Computed properties of GeMo2SiSb2 (P-4m2)

GeMo2SiSb2 was derived from GeNb2SiSb2 (P-4m2) by replacing Nb by Mo.

Structure relaxed by r2SCAN in a DFT program. Relaxed separately: the hybrid HSE06.

Computing times, on virtual CPUs of a shared AMD EPYC server
Method | k-points | One run
r2SCAN | 10×10×5 | 69 s on 1 CPU
r2SCAN+D3(BJ) | 10×10×5 | 40 s on 1 CPU
HSE06 | 8×8×4 | 88 s on 4 CPUs
PBEsol+DMFT (w2dynamics) | 12×12×6 | not given
One run is the wall time to compute the 6-atom cell from scratch, at fixed geometry with those k-points, plus any analysis of its bands, orbitals and charges, which differs between methods. DMFT's k-points and times are for primitive cells, which can have fewer atoms, and one run covers its bands and all the iterations of its loop.

A machine-learned potential finds that this structure, once disturbed, distorts and gains at least 10 meV per atom. The plasma energy is the unscreened one, from the bands' slopes on the Fermi surface, which was sampled on a fine grid of its own, and not on the k-mesh. It is not the plasmon's energy, which is shifted by transitions between bands. Among metals that have been measured, Drude fits to optical data mostly come within 10% of such values for simple and noble metals. They are up to about 40% lower for transition metals and their compounds, and lower still for strongly correlated ones. The mean over directions is a root mean square. The product ρλ of resistivity and mean free path follows from the Fermi surface alone, which was sampled on a fine grid of its own, and not on the k-mesh. It assumes one mean free path λ for all electrons, and gives neither ρ nor λ by itself. The smaller it is, the less resistivity a thin film's or wire's surfaces add. As a guide to real films it is rough: among metals that have been measured, fits to resistivity against thickness match it for some, and are larger for most, at times tenfold. The mean over directions is a harmonic one, and can be far from the value in any one direction: here the values in the basal plane and along c differ by a factor of up to 2.2. HSE06 tends to make a metal's bands too wide and its moments too large, so a GGA is often nearer to measurement.

The crystal is tetragonal (P-4m2). Its primitive cell in extended XYZ format, in Å:
6
Lattice="3.6669 0 0 0 3.6669 0 0 0 7.9801" pbc="T T T"
Si 1.833 1.833 0
Ge 0 0 0
Mo 0 1.833 1.865
Mo 1.833 0 6.116
Sb 0 1.833 4.963
Sb 1.833 0 3.017

Method | Formation energy (eV/atom) | Volume per atom (Å³) | Drude plasma energy (mean over directions), in eV | Resistivity times mean free path, ρλ (mean over directions), in 10⁻¹⁶ Ω m²
r2SCAN | −0.016 | 17.88 | 3.11 | 16.9
HSE06 | −0.051 | 17.53 | n/a | n/a

It has no band gap in r2SCAN, and the states at the Fermi level are mainly Mo d. It has none in HSE06 either. Dynamical mean-field theory (PBEsol+DMFT in w2dynamics; U = 3.2 eV and J = 0.53 eV on Mo d; a static U of 2 eV on Sb p) describes the paramagnet at 600 K. Such results depend on U and J, and some true Mott insulators stay metals. The paramagnet is a Fermi liquid. It has a mass enhancement of 1.2 and no large unscreened d moment.

At 0 K, PBEsol in a DFT program finds almost no stiffness against one strain.